Relaxed structures: La3Pb7

Films of La3Pb7 with (100) faces were cut to different thicknesses. Each has the bulk's composition, and bare surfaces. The in-plane lattice was held at the bulk's, and all atoms relaxed.

The (100) surface of La3Pb7 (Cmmm), 4.8 Å film, relaxed in PBEsol:
20
Lattice="25.9415 0 0 0 4.8111 0 0 0 15.3796" pbc="T T F"
Pb 0 2.406 6.112
Pb 2.347 0 6.297
Pb 23.595 0 6.297
La 12.971 0 6.443
Pb 5.657 2.406 6.407
Pb 20.285 2.406 6.407
La 8.164 0 6.826
La 17.777 0 6.826
Pb 10.699 2.406 6.85
Pb 15.242 2.406 6.85
Pb 2.272 2.406 8.529
Pb 23.67 2.406 8.529
La 4.806 0 8.554
La 21.135 0 8.554
La 0 0 8.936
Pb 7.314 2.406 8.973
Pb 18.628 2.406 8.973
Pb 10.624 0 9.083
Pb 15.318 0 9.083
Pb 12.971 2.406 9.267

The (100) surface of La3Pb7 (Cmmm), 7.1 Å film, relaxed in PBEsol:
30
Lattice="25.9415 0 0 0 4.8111 0 0 0 17.7593" pbc="T T F"
Pb 2.457 0 6.391
Pb 23.485 0 6.391
Pb 0 2.406 6.373
Pb 5.419 2.406 6.466
Pb 10.463 2.406 6.456
Pb 15.478 2.406 6.456
Pb 20.522 2.406 6.466
La 8.026 0 6.628
La 12.971 0 6.647
La 17.916 0 6.628
La 0 0 8.88
La 4.792 0 8.88
Pb 10.425 0 8.88
Pb 15.517 0 8.88
La 21.149 0 8.88
Pb 2.402 2.406 8.88
Pb 7.393 2.406 8.88
Pb 12.971 2.406 8.88
Pb 18.548 2.406 8.88
Pb 23.54 2.406 8.88
La 8.026 0 11.131
La 12.971 0 11.113
La 17.916 0 11.131
Pb 5.419 2.406 11.294
Pb 10.463 2.406 11.303
Pb 15.478 2.406 11.303
Pb 20.522 2.406 11.294
Pb 2.457 0 11.368
Pb 23.485 0 11.368
Pb 0 2.406 11.386

The (100) surface of La3Pb7 (Cmmm), 9.5 Å film, relaxed in PBEsol:
40
Lattice="25.9415 0 0 0 4.8111 0 0 0 20.1389" pbc="T T F"
Pb 0 2.406 6.192
Pb 2.419 0 6.328
Pb 23.523 0 6.328
Pb 10.451 2.406 6.495
Pb 15.491 2.406 6.495
La 7.988 0 6.63
La 12.971 0 6.58
La 17.954 0 6.63
Pb 5.513 2.406 6.58
Pb 20.429 2.406 6.58
Pb 2.425 2.406 8.565
Pb 23.517 2.406 8.565
Pb 10.495 0 8.79
Pb 15.447 0 8.79
Pb 12.971 2.406 8.846
Pb 7.562 2.406 8.919
Pb 18.379 2.406 8.919
La 0 0 9.05
La 4.772 0 8.974
La 21.169 0 8.974
La 12.971 0 11.089
La 8.199 0 11.165
La 17.743 0 11.165
Pb 5.408 2.406 11.22
Pb 20.533 2.406 11.22
Pb 2.476 0 11.349
Pb 23.466 0 11.349
Pb 0 2.406 11.293
Pb 10.546 2.406 11.574
Pb 15.395 2.406 11.574
La 4.983 0 13.509
La 20.959 0 13.509
La 0 0 13.559
Pb 2.52 2.406 13.644
Pb 7.458 2.406 13.559
Pb 18.483 2.406 13.559
Pb 23.421 2.406 13.644
Pb 10.552 0 13.811
Pb 15.389 0 13.811
Pb 12.971 2.406 13.947
